Relaxed structures: NaAg3Cl2Br2

One point defect at a time was put into NaAg3Cl2Br2: Cl vacancy (next to 2 Ag and 4 Na); Cl vacancy (next to 5 Ag and 1 Na); Br vacancy (next to 5 Ag and 1 Na). The perfect cell has 32 atoms. Its lattice was held, and the atoms relaxed.

NaAg3Cl2Br2 (P4mm), relaxed in PBE (VASP):
{"group": "P4mm", "cell": {"a": 4.059, "c": 11.571}, "sites": [["Ag", "1a", 0, 0, 0.7584], ["Ag", "1b", 0.5, 0.5, 0.0052], ["Ag", "1b", 0.5, 0.5, 0.4938], ["Br", "1a", 0, 0, 0.5007], ["Br", "1b", 0.5, 0.5, 0.7566], ["Cl", "1a", 0, 0, 0.0012], ["Cl", "1b", 0.5, 0.5, 0.244], ["Na", "1a", 0, 0, 0.2403]]}

A neutral Cl vacancy (next to 2 Ag and 4 Na) in NaAg3Cl2Br2 (P4mm), 32-atom cell, relaxed in PBE (VASP):
31
Lattice="0 0 -8.1176 -8.1176 0 0 4.0588 11.5706 -4.0588" pbc="T T T"
Na -2.137 8.75 -10.259
Na 2.132 8.802 -10.254
Cl 2.122 11.523 -10.245
Br -2.002 5.852 -10.125
Br 2 5.879 -10.122
Cl -1.799 11.42 -9.922
Br 0 2.748 -8.122
Br -4.058 2.79 -8.122
Ag 0 5.677 -8.122
Ag -4.058 5.808 -8.122
Cl -4.058 8.768 -8.122
Ag -4.058 11.519 -8.122
Cl 1.8 11.42 -6.323
Ag -6.089 2.785 -6.094
Ag -2.04 2.818 -6.082
Br -1.999 5.879 -6.123
Br 2.003 5.852 -6.12
Na -2.131 8.802 -5.991
Na 2.137 8.75 -5.986
Cl -2.122 11.523 -6
Ag -4.058 0.061 -4.064
Br 0 2.79 -4.064
Br -4.058 2.962 -4.064
Ag 0 5.808 -4.064
Ag -4.058 5.855 -4.064
Cl -4.058 8.786 -4.064
Cl 0 8.768 -4.064
Ag -4.058 11.527 -4.064
Ag 0 11.519 -4.064
Ag -6.077 2.818 -2.046
Ag -2.028 2.785 -2.033

A neutral Cl vacancy (next to 5 Ag and 1 Na) in NaAg3Cl2Br2 (P4mm), 32-atom cell, relaxed in PBE (VASP):
31
Lattice="0 0 -8.1176 -8.1176 0 0 4.0588 11.5706 -4.0588" pbc="T T T"
Na -2.04 8.916 -10.19
Na 2.019 9.079 -10.133
Br 2.012 6.15 -9.92
Br -4.109 2.923 -8.209
Br 0.035 2.915 -8.225
Ag -4.081 5.795 -8.151
Ag -0.001 5.79 -8.151
Cl -3.987 9.038 -8.077
Cl -0.091 9.031 -8.081
Ag -3.505 11.526 -7.311
Ag -0.579 11.517 -7.315
Cl -2.037 0.111 -6.68
Cl -6.092 0.081 -6.344
Br -2.039 5.674 -6.343
Ag -6.105 2.787 -6.078
Na -2.039 8.598 -6.066
Na 2.02 8.853 -6.094
Ag -2.055 2.635 -5.962
Br 2.022 5.817 -5.9
Ag -3.928 11.549 -4.281
Ag -0.155 11.544 -4.282
Cl -4.031 8.829 -4.146
Cl -0.049 8.817 -4.145
Br -4.132 2.735 -4.033
Br 0.022 2.734 -4.05
Ag -4.145 5.689 -4.002
Ag 0.06 5.689 -4.004
Br -2.047 5.871 -2.284
Cl -2.054 0.057 -2.178
Ag -2.045 2.856 -2.055
Ag -6.094 1.705 -1.638
